Magnetic moments of Mg2Mn3O5 (C2/m)

The starting structure is that of Mg4FeO5 (C2/m), with Fe replaced by Mn, and the Mg on one of its sites replaced by Mn.

Method
VASP relaxed the atoms and the lattice in PBE+U, with PBE PAW potentials (O, Mg, Mn_pv), a 520 eV cutoff, Gaussian smearing of 0.05 eV, U = 3.9 eV on Mn d and 7×4×7 k-points along the computed cell's own vectors. r2SCAN was run once at that geometry, with no U, from the same starting spins. The spins are collinear and spin–orbit coupling is left out, so no moment has an orbital part. An atom's moment is the part within a sphere round it, so the atoms' moments needn't add up to the cell's. In a test, such moments on V to Ni lay typically 0.2 to 0.4 μB from measured ordered moments. In a test, a search of spin orders like the one below ended with antiparallel spins for three in four known antiferromagnets, and with parallel ones for seven in eight ferromagnets.

Computing times, on virtual CPUs of a shared server
Method | k-points | Work | Runs | Total CPU time
PBE+U (VASP) | 7×4×7 | 1 cell of 20 atoms, relaxed | 8 | 2.8 h
r2SCAN (VASP) | 7×4×7 | 1 cell of 20 atoms, fixed geometry | 1 | 47 min
A total includes any relaxation, mostly from another method's geometry, and further runs for band edges, spin states, other properties or references, whose cells and meshes can differ.

The relaxed crystal lies within 0.1 Å of the higher symmetry R-3m. In a test of crystals so near a higher symmetry, about one in twenty had stopped over 1 meV per atom short of its minimum. The PBE+U formation energy is against the pure elements, each relaxed by the same method but with no U on Mn. It includes the fitted corrections of Wang et al. (2021) that the Materials Project uses: −0.687 eV for each O and −1.668 eV for each Mn. In a test on known compounds, such values lay typically 0.05 eV per atom from measured enthalpies, and over 0.18 in one case of ten. It doesn't show whether the crystal is stable against other compounds.

Results
Property | Method and value
Net spin moment of the 20-atom cell | PBE+U gives 0.00 μB, r2SCAN gives 0.00 μB
Formation energy | PBE+U gives −2.400 eV/atom
Volume | PBE+U gives 10.66 Å³ per atom

In PBE+U the state given has antiparallel spins that cancel, and a gap at the computed k-points. Its spins started with sizes of 5 μB on Mn. The cell was doubled to hold this order. The crystal was first relaxed from a start with parallel spins, and two other patterns of signs were then tried at that geometry. The lower lay 51 meV per atom of Mn below the first state, so it was relaxed in its turn and is the one given. The first had parallel spins, with a net moment of 30.00 μB for this cell. An order that wasn't tried may lie lower. The relaxation kept the symmetry of the atoms and their starting spins. Any distortions of under 0.02 Å were then averaged out.

Structure
The crystal is monoclinic (C2/m). Its 20-atom cell in fractional coordinates:
a, b, c = 3.114, 5.347, 12.923 Å; α, β, γ = 93.82°, 96.92°, 90°
O 0 0 0.5
O 0.3027 0.1012 0.1054
O 0.1973 0.3988 0.8946
O 0.8955 0.2962 0.291
O 0.6045 0.2038 0.709
O 0.5 0.5 0.5
O 0.8027 0.6012 0.1054
O 0.6973 0.8988 0.8946
O 0.3955 0.7962 0.291
O 0.1045 0.7038 0.709
Mg 0.1509 0.0514 0.8018
Mg 0.3491 0.4486 0.1982
Mg 0.6509 0.5514 0.8018
Mg 0.8491 0.9486 0.1982
Mn 0.0518 0.3536 0.6037
Mn 0.4482 0.1464 0.3963
Mn 0.75 0.25 0
Mn 0.5518 0.8536 0.6037
Mn 0.9482 0.6464 0.3963
Mn 0.25 0.75 0

Spin moments in μB, in the same order of atoms:
PBE+U: 0.00 −0.03 −0.03 0.03 0.03 0.00 0.03 0.03 −0.03 −0.03 0.01 0.01 −0.01 −0.01 4.58 4.58 −4.59 −4.58 −4.58 4.59
r2SCAN: 0.00 −0.04 −0.04 0.04 0.04 0.00 0.04 0.04 −0.04 −0.04 0.01 0.01 −0.01 −0.01 4.48 4.48 −4.50 −4.48 −4.48 4.50